Tetragonal Cu5AgSi from first principles

This crystal was built from Pd5AgSi (P4/mmm) by replacing Pd by Cu.

How was it computed?
The geometry is from r2SCAN (our DFT code, 500 eV cutoff) under symmetry constraints. Values from the hybrid HSE06 (our DFT code), PBEsol (our DFT code) and the machine-learned potential PET-OMat-S follow a separate relaxation.

Computing times, on virtual CPUs of a shared AMD EPYC server
Method | k-points | One run
r2SCAN (our DFT code) | 9×9×5 | 35 s on 1 CPU
PBEsol (our DFT code) | 9×9×5 | 32 s on 1 CPU
r2SCAN+SOC (our DFT code) | 9×9×5 | 80 s on 1 CPU
MS-PBEl (VASP) | 9×9×5 | not given
HSE06 (our DFT code) | 7×7×4 | 40 s on 4 CPUs
HISS (our DFT code) | 7×7×4 | 42 s on 4 CPUs
PET-OMat-S | n/a | under 1 s on 1 CPU
One run is the wall time to compute the 7-atom cell from scratch, at fixed geometry with those k-points, plus any analysis of its bands, orbitals and charges, which differs between methods.

A machine-learned potential finds that this structure, once disturbed, distorts and gains at least 55 meV per atom. HSE06 tends to make a metal's bands too wide and its moments too large, so a GGA is often nearer to measurement. The density of states is a broadened average over interpolated bands, and can be 20% or more from the value at the Fermi level itself.

What does the calculation predict?
Property | r2SCAN | HSE06 | PBEsol | PET-OMat-S
Formation energy (eV/atom) | 0.086 | 0.082 | 0.065 | 0.066
Volume per atom (Å³) | 13.32 | 13.84 | 13.11 | 13.65
Bulk modulus (GPa) | n/a | 112 | 141 | 123
Density of states at E_F (states/eV per atom) | 0.30 | 0.25 | 0.34 | n/a
Highest phonon at Γ (cm⁻¹) | n/a | 335 | 365 | 352

It has no band gap in r2SCAN. It has none in HSE06 or HISS either.

What is known of its stability?
At 0 K, PBEsol finds no imaginary vibration at the zone centre, though PET-OMat-S finds it unstable, with imaginary vibration in a supercell of 56 atoms (down to 62i cm⁻¹). In r2SCAN it is unstable against its elements.

Where are the atoms?
The crystal is tetragonal (P4/mmm). Its primitive cell in fractional coordinates:
a, b, c = 3.916, 3.916, 6.08 Å; α, β, γ = 90°, 90°, 90°
Si 0 0 0.5
Cu 0 0 0
Cu 0 0.5 0.2871
Cu 0 0.5 0.7129
Cu 0.5 0 0.2871
Cu 0.5 0 0.7129
Ag 0.5 0.5 0